Computed properties of Ti3V3MoFe (R-3)

This crystal was built from V6MoFe (Pm-3) by making a 2 + 2 superlattice of V and Ti (111) planes.

We optimised the atoms and lattice with plane-wave r2SCAN in our DFT code, keeping the symmetry. For comparison we relaxed it with the hybrid HSE06 (our DFT code), PBEsol (our DFT code) and the machine-learned potential MACE-MPA-0.

Computing times, on virtual CPUs of a shared AMD EPYC server
Method | k-points | One run
r2SCAN (our DFT code) | 6×6×6 | 2.9 min on 1 CPU
r2SCAN (VASP) | 6×6×6 | not given
PBEsol (our DFT code) | 6×6×6 | 2 min on 1 CPU
v2-sregTM (VASP) | 6×6×6 | not given
LAK (VASP) | 6×6×6 | not given
HSE06 (our DFT code) | 6×6×6 | 93 s on 16 CPUs
MACE-MPA-0 | n/a | under 1 s on 1 CPU
One run is the wall time to compute the 16-atom cell from scratch, at fixed geometry with those k-points, plus any analysis of its bands, orbitals and charges, which differs between methods.

The properties listed below are for a state with no moment on Fe. HSE06 tends to make a metal's bands too wide and its moments too large, so a GGA is often nearer to measurement. The density of states is a broadened average over interpolated bands, and can be 20% or more from the value at the Fermi level itself.

Method | Formation energy (eV/atom) | Volume per atom (Å³) | Bulk modulus (GPa) | Density of states within 0.4 eV of E_F (states/eV per atom)
r2SCAN | 0.075 | 14.34 | n/a | 1.13
HSE06 | 0.201 | 14.28 | n/a | 0.71
PBEsol | −0.017 | 14.00 | n/a | 1.29
MACE-MPA-0 | −0.030 | 14.30 | 117 | n/a

It has no band gap in r2SCAN, and the states at the Fermi level are mainly V d and Ti d. It has none in HSE06 either.

At 0 K, MACE-MPA-0 finds no imaginary vibration at the zone centre. In r2SCAN it is unstable against its elements.

data_Ti3V3MoFe
_symmetry_space_group_name_H-M 'R-3'
_symmetry_Int_Tables_number 148
_cell_length_a 7.018
_cell_length_b 7.018
_cell_length_c 16.14
_cell_angle_alpha 90
_cell_angle_beta 90
_cell_angle_gamma 120
loop_
_atom_site_label
_atom_site_fract_x
_atom_site_fract_y
_atom_site_fract_z
Ti1 0.2403 0.2466 0.1235
V1 0.0828 0.4359 0.0369
Fe1 0 0 0.2503
Mo1 0 0 0
Mo2 0 0 0.5